Crystal record: TaSi2CGe2 (P3m1)

This crystal was derived from SnSi2CGe2 (P3m1; itself made from SiGe by substitution) by replacing Sn by Ta.

How was it computed?
The geometry is from PBE (GPAW, 550 eV cutoff) under symmetry constraints. Values from the machine-learned potential PET-OMat-S follow a separate relaxation.

Computing times, on virtual CPUs of a shared server
Method | k-points | One run
PBE (GPAW) | 9×9×2 | 2.5 min on 2 CPUs
TPSS (VASP) | 9×9×2 | not given
PET-OMat-S | n/a | under 1 s on 1 CPU
One run is the wall time to compute the 12-atom cell from scratch, at fixed geometry with those k-points, plus any analysis of its bands, orbitals and charges, which differs between methods.

A machine-learned potential finds that this structure, once disturbed, distorts and gains at least 19 meV per atom. The density of states is a broadened average over interpolated bands, and can be 20% or more from the value at the Fermi level itself. The formation energy's elemental references include diamond-cubic C.

Where are the atoms?
The crystal is trigonal (P3m1). Its primitive cell in fractional coordinates:
a, b, c = 3.544, 3.544, 19.97 Å; α, β, γ = 90°, 90°, 120°
C 0 0 0.8528
C 0 0 0.1621
Si 0 0 0.3636
Si 0.3333 0.6667 0.5382
Si 0 0 0.0653
Si 0.3333 0.6667 0.1888
Ge 0.3333 0.6667 0.006
Ge 0 0 0.4832
Ge 0.3333 0.6667 0.6574
Ge 0.3333 0.6667 0.3101
Ta 0 0 0.7495
Ta 0.3333 0.6667 0.8728

What is known of its stability?
At 0 K, PET-OMat-S finds it unstable, with imaginary vibration in a supercell of 48 atoms (down to 65i cm⁻¹). In PBE it is unstable against its elements.

What does the calculation predict?
Method | Formation energy (eV/atom) | Volume per atom (Å³) | Bulk modulus (GPa) | Density of states within 0.4 eV of E_F (states/eV per atom)
PBE | 0.325 | 18.10 | n/a | 0.39
PET-OMat-S | 0.303 | 18.09 | 102 | n/a

It has no band gap in PBE.